Relaxed structures: YAlO3

In YAlO3, one Y atom in 8 was replaced by Sn, La or Ta. All runs used one cell of 40 atoms, in which the atoms and the lattice relaxed.

Sn substituting for Y in YAlO3 (Pnma), 1 in 8, spin-polarized, relaxed in HSE06:
40
Lattice="-5.3175 0 -5.1589 5.3358 0 -5.1777 -0.0091 -7.3762 5.1683" pbc="T T T"
Al 2.652 -0.005 -7.764
Y -0.283 -1.855 -7.679
O 1.102 -3.36 -6.706
O 1.122 -0.378 -6.676
O -1.558 -3.376 -6.22
O -1.55 -0.341 -6.229
O 3.768 -0.312 -6.23
O -0.104 -5.532 -5.62
Al 0.03 -3.699 -5.167
Y -2.944 -1.84 -5.227
Y 2.383 -1.848 -5.236
Al 0.006 -0.021 -5.169
O 0.119 -1.85 -4.719
O 1.62 -3.954 -4.159
O -1.076 -7.029 -3.627
O -1.076 -4.036 -3.627
O -2.523 -1.856 -3.02
O 2.803 -1.832 -3.029
Al -2.665 -7.374 -2.567
Sn 0.207 -5.532 -2.594
Al -2.665 -3.691 -2.567
Al 2.643 -3.683 -2.595
Y -0.292 -1.833 -2.511
O 2.505 -5.532 -2.168
O -2.787 -5.532 -2.122
O 1.112 -3.31 -1.507
O 1.093 -0.328 -1.538
O -1.56 -3.347 -1.06
O -0.129 -5.532 -0.472
Al -5.306 -7.365 0.011
Y 2.959 -5.532 0.041
Al -0.003 -3.667 0
Y -2.39 -5.532 0.094
O 0.11 -1.838 0.449
O -3.716 -7.11 1.018
O 1.572 -7.035 1.053
O 1.572 -4.03 1.053
O -1.091 -7.032 1.522
O -1.091 -4.032 1.522
Y 0.296 -5.532 2.52

Sn substituting for Y in YAlO3 (Pnma), 1 in 8, spin-polarized, relaxed in PBEsol:
40
Lattice="-5.323 0 -5.1599 5.3368 0 -5.1741 -0.0069 -7.3799 5.167" pbc="T T T"
Al 2.654 -0.006 -7.759
Y -0.289 -1.855 -7.676
O 1.099 -3.356 -6.704
O 1.119 -0.384 -6.675
O -1.563 -3.367 -6.219
O -1.556 -0.345 -6.225
O 3.767 -0.323 -6.226
O -0.115 -5.535 -5.629
Al 0.024 -3.7 -5.169
Y -2.951 -1.842 -5.229
Y 2.379 -1.848 -5.236
Al 0.005 -0.02 -5.167
O 0.12 -1.852 -4.711
O 1.614 -3.974 -4.154
O -1.084 -7.035 -3.633
O -1.084 -4.035 -3.633
O -2.528 -1.856 -3.028
O 2.802 -1.834 -3.035
Al -2.668 -7.377 -2.567
Sn 0.231 -5.535 -2.611
Al -2.668 -3.692 -2.567
Al 2.647 -3.684 -2.592
Y -0.296 -1.835 -2.509
O 2.515 -5.535 -2.154
O -2.794 -5.535 -2.118
O 1.113 -3.306 -1.508
O 1.092 -0.334 -1.537
O -1.563 -3.345 -1.058
O -0.125 -5.535 -0.462
Al -5.313 -7.37 0.005
Al -0.002 -3.67 0
Y -2.381 -5.535 0.089
Y 2.96 -5.535 0.051
O 0.113 -1.838 0.457
O -3.723 -7.096 1.02
O 1.574 -7.036 1.053
O 1.574 -4.034 1.053
O -1.092 -7.033 1.525
O -1.092 -4.036 1.525
Y 0.298 -5.535 2.515

Sn substituting for Y in YAlO3 (Pnma), 1 in 8, spin-polarized, relaxed in r2SCAN:
40
Lattice="-5.3182 0 -5.173 5.3351 0 -5.1904 -0.0084 -7.393 5.1817" pbc="T T T"
Al 2.654 -0.006 -7.783
Y -0.273 -1.857 -7.703
O 1.107 -3.372 -6.717
O 1.126 -0.371 -6.689
O 3.772 -0.307 -6.251
O -1.554 -3.39 -6.242
O -1.549 -0.335 -6.248
O -0.099 -5.545 -5.628
Al 0.028 -3.707 -5.181
Y 2.392 -1.851 -5.247
Y -2.934 -1.846 -5.238
Al 0.005 -0.02 -5.183
O 0.111 -1.854 -4.74
O 1.609 -3.964 -4.159
O -1.08 -7.05 -3.641
O -1.08 -4.04 -3.641
O -2.53 -1.86 -3.021
O 2.797 -1.837 -3.029
Al -2.665 -7.39 -2.573
Sn 0.213 -5.545 -2.603
Al -2.665 -3.7 -2.573
Al 2.645 -3.691 -2.602
Y -0.281 -1.839 -2.522
O 2.51 -5.545 -2.18
O -2.786 -5.545 -2.137
O 1.117 -3.326 -1.507
O 1.098 -0.325 -1.535
O -1.557 -3.361 -1.066
O -0.119 -5.545 -0.467
Al -5.307 -7.382 0.009
Y 2.948 -5.545 0.042
Al -0.003 -3.676 -0.001
Y -2.399 -5.545 0.087
O 0.102 -1.842 0.441
O -3.726 -7.125 1.031
O 1.567 -7.059 1.061
O 1.567 -4.031 1.061
O -1.097 -7.053 1.52
O -1.097 -4.036 1.52
Y 0.285 -5.545 2.53

La substituting for Y in YAlO3 (Pnma), 1 in 8, relaxed in HSE06:
40
Lattice="-5.3338 0 -5.2099 5.3149 0 -5.1904 0.0095 -7.3965 5.2001" pbc="T T T"
Y -0.299 -1.852 -7.738
O 1.088 -3.367 -6.731
O 1.108 -0.349 -6.698
O -1.561 -3.341 -6.297
O 3.763 -0.357 -6.287
O -1.55 -0.31 -6.297
O -0.136 -5.547 -5.638
Y 2.385 -1.857 -5.252
Y -2.939 -1.842 -5.261
Al -0.012 -3.684 -5.223
Al -0.001 -0.017 -5.17
O 0.123 -1.845 -4.755
O 1.574 -3.997 -4.147
O -1.164 -7.135 -3.746
O -1.164 -3.96 -3.746
O 2.766 -1.85 -3.03
O -2.558 -1.848 -3.039
La 0.171 -5.547 -2.625
Al -2.685 -3.683 -2.615
Al 2.663 -3.686 -2.594
Al -2.661 -0.012 -2.604
Al 2.639 -0.015 -2.605
Y -0.289 -1.847 -2.538
O -2.755 -5.547 -2.168
O 2.594 -5.547 -2.16
O 1.117 -3.35 -1.498
O 1.098 -0.331 -1.531
O -1.54 -3.388 -1.096
O -0.113 -5.547 -0.304
Al 0.008 -3.682 0.03
Al -0.003 -0.014 -0.023
Y -2.386 -5.547 0.077
Y 2.93 -5.547 0.05
O 0.132 -1.853 0.445
O -3.741 -7.098 1.043
O 1.56 -7.063 1.088
O 1.56 -4.031 1.088
O -1.096 -7.095 1.537
O -1.096 -4 1.537
Y 0.278 -5.547 2.517

La substituting for Y in YAlO3 (Pnma), 1 in 8, relaxed in PBEsol:
40
Lattice="-5.3322 0 -5.2054 5.3155 0 -5.1882 0.0083 -7.3979 5.1968" pbc="T T T"
Y -0.3 -1.852 -7.73
O 1.088 -3.361 -6.73
O 1.107 -0.355 -6.697
O -1.562 -3.337 -6.29
O 3.762 -0.362 -6.282
O -1.549 -0.316 -6.291
O -0.135 -5.548 -5.642
Y 2.384 -1.857 -5.251
Y -2.94 -1.842 -5.26
Al -0.009 -3.686 -5.219
Al 0 -0.017 -5.167
O 0.125 -1.847 -4.744
O 1.577 -4.002 -4.148
O -1.162 -7.13 -3.742
O -1.162 -3.967 -3.742
O 2.767 -1.851 -3.036
O -2.557 -1.848 -3.045
La 0.172 -5.548 -2.624
Al -2.684 -3.685 -2.612
Al 2.662 -3.688 -2.593
Al -2.662 -0.011 -2.602
Al 2.64 -0.014 -2.603
Y -0.292 -1.847 -2.534
O -2.754 -5.548 -2.157
O 2.592 -5.548 -2.153
O 1.115 -3.344 -1.5
O 1.097 -0.338 -1.533
O -1.541 -3.383 -1.094
O -0.112 -5.548 -0.308
Al 0.008 -3.682 0.029
Al -0.001 -0.012 -0.023
Y -2.382 -5.548 0.081
Y 2.932 -5.548 0.051
O 0.133 -1.852 0.453
O -3.739 -7.094 1.04
O 1.562 -7.058 1.085
O 1.562 -4.039 1.085
O -1.096 -7.089 1.539
O -1.096 -4.007 1.539
Y 0.281 -5.548 2.512

La substituting for Y in YAlO3 (Pnma), 1 in 8, relaxed in r2SCAN:
40
Lattice="-5.3312 0 -5.2242 5.3129 0 -5.2051 0.0092 -7.4135 5.2147" pbc="T T T"
Y -0.285 -1.855 -7.763
O 1.094 -3.38 -6.744
O 1.116 -0.343 -6.71
O -1.553 -3.355 -6.321
O 3.769 -0.352 -6.311
O -1.542 -0.304 -6.321
O -0.129 -5.56 -5.644
Y 2.398 -1.86 -5.262
Y -2.924 -1.847 -5.272
Al -0.011 -3.692 -5.237
Al -0.001 -0.016 -5.184
O 0.116 -1.849 -4.778
O 1.568 -3.999 -4.153
O -1.17 -7.159 -3.763
O -1.17 -3.961 -3.763
O -2.565 -1.852 -3.039
O 2.757 -1.855 -3.029
La 0.155 -5.56 -2.628
Al -2.685 -3.691 -2.622
Al 2.662 -3.695 -2.601
Al -2.66 -0.012 -2.611
Al 2.637 -0.015 -2.612
Y -0.276 -1.852 -2.548
O -2.749 -5.56 -2.182
O 2.603 -5.56 -2.176
O 1.125 -3.364 -1.495
O 1.104 -0.327 -1.529
O -1.532 -3.403 -1.106
O -0.106 -5.56 -0.296
Y 2.915 -5.56 0.046
Al 0.009 -3.69 0.03
Al -0.002 -0.014 -0.023
Y -2.398 -5.56 0.074
O 0.125 -1.858 0.437
O -3.745 -7.122 1.052
O 1.553 -7.086 1.097
O 1.553 -4.034 1.097
O -1.103 -7.118 1.534
O -1.103 -4.003 1.534
Y 0.263 -5.56 2.528

Ta substituting for Y in YAlO3 (Pnma), 1 in 8, spin-polarized, relaxed in HSE06:
40
Lattice="-5.3384 0 -5.1736 5.3185 0 -5.153 0.0099 -7.3387 5.1633" pbc="T T T"
Y -0.295 -1.826 -7.674
Al 2.652 -0.007 -7.727
O 1.088 -3.331 -6.668
O 1.116 -0.381 -6.652
O -1.581 -3.34 -6.22
O -1.585 -0.339 -6.22
O 3.747 -0.329 -6.209
O -0.167 -5.504 -5.667
Al -0.019 -7.318 -5.163
Al -0.019 -3.69 -5.163
Y -2.975 -1.838 -5.239
Y 2.354 -1.831 -5.228
O 0.103 -1.85 -4.704
O 1.522 -4.059 -4.067
O -1.073 -6.933 -3.608
O -1.073 -4.075 -3.608
O -2.532 -1.842 -3.041
O 2.797 -1.828 -3.031
Ta 0.396 -5.504 -2.754
Al -2.66 -7.321 -2.574
Al -2.66 -3.687 -2.574
Al 2.661 -3.663 -2.564
Y -0.285 -1.843 -2.51
O -2.854 -5.504 -2.139
O 2.478 -5.504 -2.106
O 1.126 -3.288 -1.489
O 1.098 -0.338 -1.504
O -1.575 -3.331 -1.056
O -0.123 -5.504 -0.533
Al 0.002 -7.334 -0.021
Y -2.351 -5.504 0.028
Al 0.002 -3.674 -0.021
Y 2.955 -5.504 0.095
O 0.113 -1.819 0.459
O 1.566 -7.013 1.066
O -3.796 -6.949 1.086
O 1.566 -3.995 1.066
O -1.109 -6.991 1.504
O -1.109 -4.017 1.504
Y 0.292 -5.504 2.501

Ta substituting for Y in YAlO3 (Pnma), 1 in 8, spin-polarized, relaxed in PBEsol:
40
Lattice="-5.342 0 -5.1723 5.3142 0 -5.1434 0.0139 -7.34 5.1579" pbc="T T T"
Y -0.302 -1.826 -7.662
Al 2.645 -0.008 -7.717
O 1.082 -3.327 -6.661
O 1.114 -0.39 -6.644
O -1.586 -3.338 -6.213
O -1.589 -0.344 -6.214
O 3.742 -0.332 -6.198
O -0.172 -5.505 -5.665
Al -0.024 -7.319 -5.156
Al -0.024 -3.691 -5.156
Y -2.98 -1.836 -5.237
Y 2.348 -1.834 -5.223
O 0.097 -1.851 -4.693
O 1.517 -4.063 -4.059
O -1.07 -6.923 -3.598
O -1.07 -4.087 -3.598
O -2.531 -1.844 -3.046
O 2.797 -1.826 -3.032
Ta 0.397 -5.505 -2.748
Al -2.661 -7.321 -2.574
Al -2.661 -3.689 -2.574
Al 2.659 -3.662 -2.559
Y -0.288 -1.844 -2.504
O -2.86 -5.505 -2.134
O 2.465 -5.505 -2.096
O 1.128 -3.28 -1.487
O 1.096 -0.343 -1.503
O -1.575 -3.326 -1.056
O -0.121 -5.505 -0.562
Al 0.002 -7.336 -0.022
Y -2.352 -5.505 0.029
Al 0.002 -3.674 -0.022
Y 2.956 -5.505 0.099
O 0.111 -1.819 0.465
O 1.567 -7.009 1.063
O -3.797 -6.947 1.085
O 1.567 -4.001 1.063
O -1.107 -6.983 1.5
O -1.107 -4.026 1.5
Y 0.296 -5.505 2.497

Ta substituting for Y in YAlO3 (Pnma), 1 in 8, spin-polarized, relaxed in r2SCAN:
40
Lattice="-5.3386 0 -5.1868 5.3189 0 -5.1662 0.0098 -7.3525 5.1765" pbc="T T T"
Y -0.285 -1.828 -7.697
Al 2.653 -0.006 -7.748
O 1.093 -3.341 -6.679
O 1.121 -0.372 -6.666
O -1.576 -3.353 -6.24
O -1.581 -0.334 -6.241
O 3.753 -0.323 -6.23
O -0.158 -5.514 -5.67
Al -0.019 -7.332 -5.177
Al -0.019 -3.696 -5.177
Y -2.964 -1.841 -5.249
Y 2.364 -1.835 -5.238
O 0.095 -1.854 -4.725
O 1.518 -4.06 -4.072
O -1.077 -6.949 -3.62
O -1.077 -4.08 -3.62
O -2.538 -1.845 -3.041
O 2.791 -1.831 -3.031
Ta 0.39 -5.514 -2.755
Al -2.661 -7.334 -2.581
Al -2.661 -3.695 -2.581
Al 2.663 -3.67 -2.571
Y -0.275 -1.849 -2.521
O -2.854 -5.514 -2.153
O 2.487 -5.514 -2.12
O 1.131 -3.304 -1.49
O 1.103 -0.335 -1.503
O -1.571 -3.342 -1.064
O -0.115 -5.514 -0.53
Al 0.001 -7.348 -0.021
Y -2.361 -5.514 0.024
Al 0.001 -3.68 -0.021
Y 2.944 -5.514 0.091
O 0.105 -1.822 0.451
O -3.801 -6.969 1.094
O 1.561 -7.032 1.073
O 1.561 -3.996 1.073
O -1.114 -7.01 1.502
O -1.114 -4.019 1.502
Y 0.28 -5.514 2.512
